Relaxed structures: PbTi4P6O24

One point defect at a time was put into PbTi4P6O24: O vacancy (site 2 of 4); Ti vacancy (site 2 of 2). The perfect cell has 35 atoms. Its lattice was held, and the atoms relaxed.

PbTi4P6O24 (R-3), relaxed in PBEsol (VASP):
{"group": "R-3", "cell": {"a": 8.387, "c": 22.674}, "sites": [["O", "18f", 0.0062, 0.8224, 0.0913], ["O", "18f", 0.0165, 0.1952, 0.1943], ["O", "18f", 0.0648, 0.8503, 0.4009], ["O", "18f", 0.0715, 0.8565, 0.6968], ["P", "18f", 0.003, 0.7184, 0.7481], ["Pb", "3a", 0, 0, 0], ["Ti", "6c", 0, 0, 0.1493], ["Ti", "6c", 0, 0, 0.3553]]}

A neutral O vacancy (site 2 of 4) in PbTi4P6O24 (R-3), 35-atom cell, relaxed in PBEsol (VASP):
34
Lattice="-8.3871 0 0 -4.1936 7.2635 0 4.1936 -2.4212 -7.5581" pbc="T T T"
Ti -4.152 2.425 -7.037
O -1.226 -1.018 -6.854
O 1.378 -0.37 -6.775
O -2.628 1.98 -6.075
O -5.313 1.322 -5.984
O -4.548 4.002 -6.04
P -1.049 1.949 -5.927
P -6.016 0.004 -5.653
P -5.396 5.229 -5.688
O -0.678 3.471 -5.56
O -5.003 -1.159 -5.531
O -6.87 4.828 -5.466
O -0.829 1.245 -4.507
O -4.835 5.835 -4.395
O -6.74 0.143 -4.31
Ti -8.439 4.76 -4.199
Ti -0.011 0.044 -3.406
O -3.579 -1.003 -3.188
O -7.474 3.557 -3.143
O -1.59 4.621 -3.114
O -1.543 0.057 -2.11
O -7.581 1.314 -2.062
O -3.466 5.953 -2.076
P -3.002 -0.408 -1.899
P -7.233 2.799 -1.821
P -2.388 4.882 -1.812
O -3.847 0.852 -1.539
O -5.746 2.949 -1.446
O -3.11 3.577 -1.405
O -8.141 3.285 -0.688
O -9.897 5.386 -0.665
O -7.19 5.873 -0.724
Ti -4.207 2.34 -0.511
Pb -8.321 0.031 -0.007

A neutral Ti vacancy (site 2 of 2) in PbTi4P6O24 (R-3), 35-atom cell, spin-polarized, relaxed in PBEsol (VASP):
{"group": "R3", "cell": {"a": 8.387, "c": 22.674}, "sites": [["O", "9b", 0.0005, 0.1853, 0.1992], ["O", "9b", 0.0141, 0.8287, 0.0907], ["O", "9b", 0.0206, 0.8269, 0.8036], ["O", "9b", 0.0692, 0.8489, 0.6933], ["O", "9b", 0.0933, 0.8588, 0.4063], ["O", "9b", 0.1511, 0.3772, 0.9738], ["O", "9b", 0.1765, 0.4579, 0.5668], ["O", "9b", 0.1892, 0.4506, 0.2645], ["P", "9b", 0.0086, 0.72, 0.7472], ["P", "9b", 0.0386, 0.3618, 0.9196], ["Pb", "3a", 0, 0, 0.0026], ["Ti", "3a", 0, 0, 0.1542], ["Ti", "3a", 0, 0, 0.6417], ["Ti", "3a", 0, 0, 0.8513]]}
